Relaxed structures: WCrGe2Si2

Biaxial strain was applied to WCrGe2Si2 in the (100) plane. Positive strain is tensile. Indices refer to the conventional cell of the ordered crystal (Amm2). On the tetragonal axes of the simpler crystal in which Cr and W aren't told apart, (100) is of the type {110}. The atoms and the rest of the lattice relaxed, so that the only stress is the imposed one.

WCrGe2Si2 (Amm2), -2% biaxial strain in the (100) plane, relaxed in PBE (VASP):
{"group": "Amm2", "cell": {"a": 4.604, "b": 4.482, "c": 7.801}, "sites": [["Cr", "2b", 0.5, 0, 0.5034], ["Ge", "2a", 0, 0, 0.3373], ["Ge", "2b", 0.5, 0, 0.8321], ["Si", "2a", 0, 0, 0.6617], ["Si", "2b", 0.5, 0, 0.1622], ["W", "2a", 0, 0, 0.0033]]}

WCrGe2Si2 (Amm2), -1% biaxial strain in the (100) plane, relaxed in PBE (VASP):
{"group": "Amm2", "cell": {"a": 4.587, "b": 4.528, "c": 7.881}, "sites": [["Cr", "2b", 0.5, 0, 0.5039], ["Ge", "2a", 0, 0, 0.3377], ["Ge", "2b", 0.5, 0, 0.8323], ["Si", "2a", 0, 0, 0.6609], ["Si", "2b", 0.5, 0, 0.1616], ["W", "2a", 0, 0, 0.0036]]}

WCrGe2Si2 (Amm2), +1% biaxial strain in the (100) plane, relaxed in PBE (VASP):
{"group": "Amm2", "cell": {"a": 4.553, "b": 4.62, "c": 8.04}, "sites": [["Cr", "2b", 0.5, 0, 0.5054], ["Ge", "2a", 0, 0, 0.3385], ["Ge", "2b", 0.5, 0, 0.8324], ["Si", "2a", 0, 0, 0.6592], ["Si", "2b", 0.5, 0, 0.1602], ["W", "2a", 0, 0, 0.0042]]}

WCrGe2Si2 (Amm2), +2% biaxial strain in the (100) plane, relaxed in PBE (VASP):
{"group": "Amm2", "cell": {"a": 4.537, "b": 4.665, "c": 8.12}, "sites": [["Cr", "2b", 0.5, 0, 0.5064], ["Ge", "2a", 0, 0, 0.3389], ["Ge", "2b", 0.5, 0, 0.8325], ["Si", "2a", 0, 0, 0.6582], ["Si", "2b", 0.5, 0, 0.1594], ["W", "2a", 0, 0, 0.0046]]}

WCrGe2Si2 (Amm2), +2% biaxial strain in the (100) plane, other dimensions held, relaxed in PBE (VASP):
{"group": "Amm2", "cell": {"a": 4.571, "b": 4.665, "c": 8.12}, "sites": [["Cr", "2b", 0.5, 0, 0.5063], ["Ge", "2a", 0, 0, 0.3389], ["Ge", "2b", 0.5, 0, 0.8327], ["Si", "2a", 0, 0, 0.6584], ["Si", "2b", 0.5, 0, 0.1592], ["W", "2a", 0, 0, 0.0046]]}
